Relaxed structures: SnO2

One point defect at a time was put into SnO2: O vacancy; O interstitial; H interstitial. The perfect cell has 24 atoms. Its lattice was held, and the atoms relaxed.

A neutral H interstitial in SnO2 (P42/mnm), 24-atom cell, relaxed in PBE (Quantum ESPRESSO):
25
Lattice="-4.8285 4.8285 0 -4.8285 -4.8285 0 4.8285 0 6.4783" pbc="T T T"
Sn -2.431 -2.405 0.007
O -8.608 -0.891 0.001
O -3.811 -0.829 0.009
O -5.836 0.882 0.013
O -0.977 0.866 0.004
O -3.551 -3.207 1.614
H -5.183 -2.273 1.614
O -5.987 -1.654 1.614
O -1.417 -1.568 1.614
Sn 0.018 -0.081 1.614
Sn -4.746 0.157 1.614
O -3.331 1.626 1.614
Sn -2.431 -2.405 3.221
O 1.049 -0.891 3.227
O -3.811 -0.829 3.219
O -5.836 0.882 3.215
O -0.977 0.866 3.224
Sn -2.41 2.375 3.308
O -1.408 -1.54 4.834
O 1.41 1.524 4.819
Sn -4.827 -0.011 4.853
Sn 0.002 -0.011 4.853
O -3.419 1.524 4.887
O -1.408 3.288 4.872
Sn -2.41 -2.453 6.398
